Relaxed structures: CdCoO2

Films of CdCoO2 with (10-10) faces were cut to different thicknesses. Each has the bulk's composition, and bare surfaces. Indices refer to the conventional cell of the ordered crystal (R-3m). The in-plane lattice was held at the bulk's, and all atoms relaxed.

The (10-10) surface of CdCoO2 (R-3m), 4.4 Å film, spin-polarized, relaxed in PBEsol:
20
Lattice="3.0652 0 0 0 16.1005 0 0 0 16.5394" pbc="T T F"
O 0 14.784 6.334
O 1.533 8.784 6.629
Cd 0 10.296 6.688
Co 1.533 13.871 6.66
Cd 1.533 5.328 6.962
O 1.533 12.01 7.157
O 0 6.838 7.727
O 1.533 2.133 7.756
Co 0 3.225 8.158
Cd 1.533 0 8.27
Co 1.533 8.05 8.27
Co 0 12.875 8.382
O 0 9.263 8.812
O 1.533 13.968 8.784
O 1.533 4.091 9.382
Cd 1.533 10.773 9.577
Co 1.533 2.23 9.88
Cd 0 5.805 9.851
O 1.533 7.317 9.91
O 0 1.316 10.206

The (10-10) surface of CdCoO2 (R-3m), 5.3 Å film, spin-polarized, relaxed in PBEsol:
24
Lattice="3.0652 0 0 0 16.1005 0 0 0 17.4242" pbc="T T F"
O 0 14.416 6.286
Co 1.533 13.275 6.381
O 1.533 4.363 6.545
O 1.533 2.109 6.622
Co 0 3.24 6.608
Cd 1.533 6.418 6.994
Cd 1.533 0.088 7.122
O 1.533 8.577 7.285
Cd 0 10.125 7.316
O 1.533 11.844 7.622
Co 0 13.416 8.196
O 0 6.69 8.715
O 1.533 14.778 8.709
Co 1.533 8.051 9.228
O 0 9.623 9.802
Cd 1.533 11.342 10.108
O 0 12.89 10.14
Cd 0 5.279 10.302
Cd 0 15.05 10.43
Co 1.533 2.127 10.817
O 0 3.258 10.802
O 0 1.004 10.879
Co 0 8.192 11.044
O 1.533 7.052 11.138
